Computed properties of MgHfPd2 (Cmmm)

This crystal was derived from MgZrPd2 (P4/mmm) by rearranging the Mg and Zr atoms into a pattern of space group Cmmm, then replacing Zr by Hf.

Method
The geometry is from r2SCAN (VASP, 450 eV cutoff) under symmetry constraints. Values from the machine-learned potential PET-MAD-S 1.6 follow a separate relaxation.

Computing times, on virtual CPUs of a shared AMD EPYC server
Method | k-points | One run
r2SCAN (VASP) | 7×7×13 | 4 min on 4 CPUs
TM (VASP) | 7×7×13 | 5.9 min on 2 CPUs
PET-MAD-S 1.6 | n/a | under 1 s on 1 CPU
One run is the wall time to compute the 8-atom cell from scratch, at fixed geometry with those k-points, plus any analysis of its bands, orbitals and charges, which differs between methods.

The density of states is a broadened average over interpolated bands, and can be 20% or more from the value at the Fermi level itself.

Structure
data_MgHfPd2
_symmetry_space_group_name_H-M 'Cmmm'
_symmetry_Int_Tables_number 65
_cell_length_a 6.618
_cell_length_b 13.172
_cell_length_c 3.162
_cell_angle_alpha 90
_cell_angle_beta 90
_cell_angle_gamma 90
loop_
_atom_site_label
_atom_site_fract_x
_atom_site_fract_y
_atom_site_fract_z
Mg1 0 0.1206 0
Hf1 0 0.371 0
Pd1 0.2716 0 0.5
Pd2 0.25 0.25 0.5

Properties
Method | Formation energy (eV/atom) | Volume per atom (Å³) | Bulk modulus (GPa) | Density of states at E_F (states/eV per atom)
r2SCAN | −0.708 | 17.23 | n/a | 0.49
PET-MAD-S 1.6 | −0.692 | 17.42 | 102 | n/a

It has no band gap in r2SCAN, and the states at the Fermi level are mainly Pd d and Hf d.

Stability
At 0 K, PET-MAD-S 1.6 finds no imaginary vibration in a supercell of 32 atoms.